Relaxed structures: NbMoCN

In NbMoCN, every Mo atom was replaced by Cr, Ru or W. Each began in the structure of NbMoCN, and the atoms and the lattice relaxed within its symmetry.

NbMoCN (P3m1), relaxed in PBE (Quantum ESPRESSO):
{"group": "P3m1", "cell": {"a": 2.932, "c": 5.781}, "sites": [["C", "1a", 0, 0, 0.2417], ["Mo", "1b", "1/3", "2/3", 0.0042], ["N", "1c", "2/3", "1/3", 0.753], ["Nb", "1b", "1/3", "2/3", 0.5011]]}

NbMoCN (P3m1), relaxed in rSCAN (VASP):
{"group": "P3m1", "cell": {"a": 2.933, "c": 5.784}, "sites": [["C", "1a", 0, 0, 0.2395], ["Mo", "1b", "1/3", "2/3", 0.0038], ["N", "1c", "2/3", "1/3", 0.7562], ["Nb", "1b", "1/3", "2/3", 0.5005]]}

NbCrCN (P3m1), relaxed in PBE (Quantum ESPRESSO):
{"group": "P3m1", "cell": {"a": 2.868, "c": 5.512}, "sites": [["C", "1a", 0, 0, 0.2239], ["Cr", "1b", "1/3", "2/3", 0.0032], ["N", "1c", "2/3", "1/3", 0.7693], ["Nb", "1b", "1/3", "2/3", 0.5035]]}

NbCrCN (P3m1), relaxed in rSCAN (VASP):
{"group": "P3m1", "cell": {"a": 2.871, "c": 5.503}, "sites": [["C", "1a", 0, 0, 0.2221], ["Cr", "1b", "1/3", "2/3", 0.0022], ["N", "1c", "2/3", "1/3", 0.7726], ["Nb", "1b", "1/3", "2/3", 0.5031]]}

NbRuCN (P3m1), relaxed in PBEsol (VASP):
{"group": "P3m1", "cell": {"a": 2.924, "c": 5.635}, "sites": [["C", "1a", 0, 0, 0.2295], ["N", "1c", "2/3", "1/3", 0.7355], ["Nb", "1b", "1/3", "2/3", 0.5132], ["Ru", "1b", "1/3", "2/3", 0.0218]]}

NbRuCN (P3m1), relaxed in rSCAN (VASP):
{"group": "P3m1", "cell": {"a": 2.97, "c": 5.656}, "sites": [["C", "1a", 0, 0, 0.2273], ["N", "1c", "2/3", "1/3", 0.7351], ["Nb", "1b", "1/3", "2/3", 0.5131], ["Ru", "1b", "1/3", "2/3", 0.0245]]}

NbWCN (P3m1), relaxed in PBE (Quantum ESPRESSO):
{"group": "P3m1", "cell": {"a": 2.928, "c": 5.828}, "sites": [["C", "1a", 0, 0, 0.2412], ["N", "1c", "2/3", "1/3", 0.756], ["Nb", "1b", "1/3", "2/3", 0.4989], ["W", "1b", "1/3", "2/3", 0.004]]}

NbWCN (P3m1), relaxed in rSCAN (VASP):
{"group": "P3m1", "cell": {"a": 2.922, "c": 5.822}, "sites": [["C", "1a", 0, 0, 0.2378], ["N", "1c", "2/3", "1/3", 0.7604], ["Nb", "1b", "1/3", "2/3", 0.4983], ["W", "1b", "1/3", "2/3", 0.0036]]}

NbCrCN (P3m1), held on the lattice of NbMoCN, relaxed in PBE (Quantum ESPRESSO) (doubtful):
{"group": "P3m1", "cell": {"a": 2.932, "c": 5.781}, "sites": [["C", "1a", 0, 0, 0.2233], ["Cr", "1b", "1/3", "2/3", 0.0074], ["N", "1c", "2/3", "1/3", 0.763], ["Nb", "1b", "1/3", "2/3", 0.5063]]}

NbCrCN (P3m1), held on the lattice of NbMoCN, relaxed in rSCAN (VASP) (doubtful):
{"group": "P3m1", "cell": {"a": 2.934, "c": 5.783}, "sites": [["C", "1a", 0, 0, 0.221], ["Cr", "1b", "1/3", "2/3", 0.0055], ["N", "1c", "2/3", "1/3", 0.7677], ["Nb", "1b", "1/3", "2/3", 0.5058]]}
